Relaxed structures: RbSn2P3O12

In RbSn2P3O12, one Sn atom in 4 (site 2 of 2) was replaced by In, Pb or Bi. All runs used one cell of 36 atoms, in which the atoms and the lattice relaxed.

RbSn2P3O12 (R-3), relaxed in PBEsol (VASP):
{"group": "R-3", "cell": {"a": 8.359, "c": 24.117}, "sites": [["O", "18f", 0.0312, 0.2033, 0.595], ["O", "18f", 0.0386, 0.8203, 0.6959], ["O", "18f", 0.0751, 0.2181, 0.897], ["O", "18f", 0.0904, 0.2311, 0.204], ["P", "18f", 0.0016, 0.7119, 0.7504], ["Rb", "3a", 0, 0, 0], ["Rb", "3b", 0, 0, 0.5], ["Sn", "6c", 0, 0, 0.1556], ["Sn", "6c", 0, 0, 0.3508]]}

In substituting for Sn (site 2 of 2) in RbSn2P3O12 (R-3), 1 in 4, spin-polarized, relaxed in PBEsol (VASP):
{"group": "R3", "cell": {"a": 8.428, "c": 24.219}, "sites": [["In", "3a", 0, 0, 0.155], ["O", "9b", 0.0213, 0.8128, 0.6948], ["O", "9b", 0.0361, 0.207, 0.5963], ["O", "9b", 0.0718, 0.2157, 0.8978], ["O", "9b", 0.0908, 0.2373, 0.2051], ["O", "9b", 0.153, 0.4462, 0.9711], ["O", "9b", 0.1601, 0.6877, 0.0722], ["O", "9b", 0.1842, 0.741, 0.7664], ["O", "9b", 0.193, 0.7552, 0.4631], ["P", "9b", 0.0436, 0.3753, 0.9168], ["P", "9b", 0.0479, 0.6699, 0.4164], ["Rb", "3a", 0, 0, 0.0009], ["Rb", "3a", 0, 0, 0.5008], ["Sn", "3a", 0, 0, 0.3498], ["Sn", "3a", 0, 0, 0.6486], ["Sn", "3a", 0, 0, 0.8449]]}

Pb substituting for Sn (site 2 of 2) in RbSn2P3O12 (R-3), 1 in 4, relaxed in PBEsol (VASP):
{"group": "R3", "cell": {"a": 8.387, "c": 24.225}, "sites": [["O", "9b", 0.0145, 0.8072, 0.6947], ["O", "9b", 0.0406, 0.2097, 0.5968], ["O", "9b", 0.0757, 0.2189, 0.8967], ["O", "9b", 0.0888, 0.5223, 0.8722], ["O", "9b", 0.1545, 0.4482, 0.9707], ["O", "9b", 0.1651, 0.7, 0.0732], ["O", "9b", 0.1911, 0.7564, 0.4634], ["O", "9b", 0.1919, 0.7509, 0.7649], ["P", "9b", 0.0423, 0.3739, 0.9172], ["P", "9b", 0.047, 0.6708, 0.4165], ["Pb", "3a", 0, 0, 0.1555], ["Rb", "3a", 0, 0, 0.5014], ["Rb", "3a", 0, 0, 0.9993], ["Sn", "3a", 0, 0, 0.3512], ["Sn", "3a", 0, 0, 0.6489], ["Sn", "3a", 0, 0, 0.8444]]}

Bi substituting for Sn (site 2 of 2) in RbSn2P3O12 (R-3), 1 in 4, spin-polarized, relaxed in PBEsol (VASP):
{"group": "R3", "cell": {"a": 8.428, "c": 24.315}, "sites": [["Bi", "3a", 0, 0, 0.8459], ["O", "9b", 0.0063, 0.8046, 0.3059], ["O", "9b", 0.0308, 0.8331, 0.5927], ["O", "9b", 0.0416, 0.2196, 0.6958], ["O", "9b", 0.0869, 0.8543, 0.9053], ["O", "9b", 0.0894, 0.8575, 0.2027], ["O", "9b", 0.1656, 0.4526, 0.0683], ["O", "9b", 0.185, 0.4165, 0.4599], ["O", "9b", 0.1896, 0.4486, 0.7697], ["P", "9b", 0.0022, 0.2952, 0.7487], ["P", "9b", 0.0106, 0.7188, 0.2508], ["Rb", "3a", 0, 0, 0.0015], ["Rb", "3a", 0, 0, 0.4976], ["Sn", "3a", 0, 0, 0.1554], ["Sn", "3a", 0, 0, 0.3514], ["Sn", "3a", 0, 0, 0.6489]]}
